Relaxed structures: Sn3GeSi2

One point defect at a time was put into Sn3GeSi2: Sn-on-Ge antisite; Ge-on-Sn antisite (next to 1 Ge and 3 Sn). The perfect cell has 36 atoms. Its lattice was held, and the atoms relaxed.

Sn3GeSi2 (Cm), relaxed in PBEsol:
{"group": "Cm", "cell": {"a": 14.097, "b": 4.236, "c": 6.041, "beta": 115.01}, "sites": [["Ge", "2a", 0.1561, 0.5, 0.1416], ["Si", "2a", 0.0099, 0.5, 0.2479], ["Si", "2a", 0.1639, 0, 0.9365], ["Sn", "2a", 0.0125, 0, 0.4994], ["Sn", "2a", 0.3253, 0.5, 0.5608], ["Sn", "2a", 0.3323, 0, 0.8639]]}

A neutral Sn-on-Ge antisite in Sn3GeSi2 (Cm), 36-atom cell, relaxed in r2SCAN:
36
Lattice="7.1049 -6.3762 -0.0189 -7.1049 -6.3762 0.0189 5.1963 0 -10.9419" pbc="T T T"
Sn 7.075 -10.613 -9.891
Sn 7.044 -6.376 -9.87
Sn 7.075 -2.139 -9.891
Si 4.485 -10.637 -9.707
Si 4.45 -6.376 -9.696
Si 4.485 -2.115 -9.707
Sn 3.811 -8.524 -8.363
Sn 10.864 -6.376 -8.388
Sn 3.811 -4.228 -8.363
Si 1.313 -8.623 -7.668
Si 1.313 -4.129 -7.668
Si 8.371 -6.376 -7.64
Ge 0.815 -10.664 -6.393
Sn 0.814 -6.376 -6.403
Ge 0.815 -2.088 -6.393
Sn 5.306 -8.503 -5.966
Sn 5.306 -4.249 -5.966
Sn -1.93 -6.376 -5.927
Sn 4.44 -10.606 -4.375
Sn 4.504 -6.376 -4.372
Sn 4.44 -2.146 -4.375
Si 1.85 -10.618 -4.216
Si 1.85 -2.134 -4.216
Si 1.928 -6.376 -4.105
Sn 8.319 -6.376 -2.882
Sn 1.183 -8.51 -2.849
Sn 1.183 -4.242 -2.849
Si -1.318 -8.499 -2.132
Si 5.826 -6.376 -2.146
Si -1.318 -4.253 -2.132
Ge -1.773 -10.631 -0.925
Ge -1.777 -6.376 -0.924
Ge -1.773 -2.122 -0.925
Sn 2.718 -8.493 -0.499
Sn -4.373 -6.376 -0.467
Sn 2.718 -4.259 -0.499

A neutral Sn-on-Ge antisite in Sn3GeSi2 (Cm), 36-atom cell, relaxed in PBEsol:
36
Lattice="7.0828 -6.3533 -0.0226 -7.0828 -6.3533 0.0226 5.1859 0 -10.9124" pbc="T T T"
Sn 7.057 -10.576 -9.864
Sn 7.057 -2.131 -9.864
Sn 7.024 -6.353 -9.841
Si 4.476 -10.6 -9.681
Si 4.44 -6.353 -9.667
Si 4.476 -2.107 -9.681
Sn 10.831 -6.353 -8.373
Sn 3.801 -8.494 -8.342
Sn 3.801 -4.213 -8.342
Si 1.312 -8.592 -7.645
Si 8.348 -6.353 -7.621
Si 1.312 -4.115 -7.645
Ge 0.818 -10.626 -6.375
Sn 0.817 -6.353 -6.387
Ge 0.818 -2.081 -6.375
Sn 5.295 -8.475 -5.954
Sn 5.295 -4.232 -5.954
Sn -1.921 -6.353 -5.912
Sn 4.427 -10.568 -4.358
Sn 4.493 -6.353 -4.359
Sn 4.427 -2.138 -4.358
Si 1.846 -10.579 -4.202
Si 1.846 -2.127 -4.202
Si 1.925 -6.353 -4.092
Sn 8.29 -6.353 -2.877
Sn 1.175 -8.479 -2.84
Sn 1.175 -4.227 -2.84
Si -1.316 -8.469 -2.12
Si 5.806 -6.353 -2.14
Si -1.316 -4.238 -2.12
Ge -1.762 -10.593 -0.927
Ge -1.764 -6.353 -0.925
Ge -1.762 -2.114 -0.927
Sn 2.715 -8.462 -0.503
Sn -4.353 -6.353 -0.469
Sn 2.715 -4.245 -0.503

A neutral Ge-on-Sn antisite (next to 1 Ge and 3 Sn) in Sn3GeSi2 (Cm), 36-atom cell, relaxed in r2SCAN:
36
Lattice="7.1049 -6.3762 -0.0189 -7.1049 -6.3762 0.0189 5.1963 0 -10.9419" pbc="T T T"
Sn 7.083 -6.376 -9.85
Sn 7.055 -2.132 -9.862
Sn -0.05 -4.244 -9.843
Si 4.456 -10.627 -9.672
Si 4.472 -6.376 -9.694
Si 4.456 -2.125 -9.672
Sn 3.768 -8.487 -8.336
Sn 10.965 -6.376 -8.265
Sn 3.768 -4.266 -8.336
Si 1.251 -8.492 -7.593
Si 8.426 -6.376 -7.614
Si 1.251 -4.261 -7.593
Ge 0.817 -10.634 -6.392
Ge 0.683 -6.376 -6.367
Ge 0.817 -2.118 -6.392
Sn 5.307 -8.507 -5.967
Sn 5.307 -4.245 -5.967
Ge -1.799 -6.376 -5.934
Sn -2.591 -8.419 -4.446
Sn 4.435 -6.376 -4.4
Sn -2.591 -4.334 -4.446
Si 1.899 -10.643 -4.239
Si 1.824 -6.376 -4.233
Si 1.899 -2.11 -4.239
Sn 1.213 -8.515 -2.879
Sn 8.297 -6.376 -2.9
Sn 1.213 -4.238 -2.879
Si -1.3 -8.498 -2.161
Si 5.785 -6.376 -2.165
Si -1.3 -4.254 -2.161
Ge -1.78 -10.63 -0.921
Ge -1.763 -6.376 -0.931
Ge -1.78 -2.122 -0.921
Sn 2.715 -8.499 -0.492
Sn -4.391 -6.376 -0.473
Sn 2.715 -4.253 -0.492

A neutral Ge-on-Sn antisite (next to 1 Ge and 3 Sn) in Sn3GeSi2 (Cm), 36-atom cell, relaxed in PBEsol:
36
Lattice="7.0828 -6.3533 -0.0226 -7.0828 -6.3533 0.0226 5.1859 0 -10.9124" pbc="T T T"
Sn 7.037 -10.581 -9.833
Sn 7.064 -6.353 -9.818
Sn 7.037 -2.125 -9.833
Si 4.463 -6.353 -9.667
Si 4.446 -10.589 -9.644
Si 4.446 -2.117 -9.644
Sn 3.756 -8.456 -8.314
Sn 3.756 -4.25 -8.314
Sn 10.934 -6.353 -8.247
Si 1.25 -8.46 -7.567
Si 8.405 -6.353 -7.593
Si 1.25 -4.246 -7.567
Ge 0.821 -10.596 -6.376
Ge 0.685 -6.353 -6.353
Ge 0.821 -2.111 -6.376
Sn 5.296 -8.476 -5.955
Sn 5.296 -4.231 -5.955
Ge -1.789 -6.353 -5.92
Sn -2.581 -8.388 -4.428
Sn 4.42 -6.353 -4.385
Sn -2.581 -4.319 -4.428
Si 1.897 -10.604 -4.225
Si 1.82 -6.353 -4.221
Si 1.897 -2.103 -4.225
Sn 1.206 -8.485 -2.872
Sn 8.267 -6.353 -2.897
Sn 1.206 -4.222 -2.872
Si -1.298 -8.469 -2.152
Si 5.765 -6.353 -2.159
Si -1.298 -4.238 -2.152
Ge -1.768 -10.592 -0.922
Ge -1.752 -6.353 -0.932
Ge -1.768 -2.114 -0.922
Sn 2.711 -8.468 -0.497
Sn -4.373 -6.353 -0.474
Sn 2.711 -4.239 -0.497
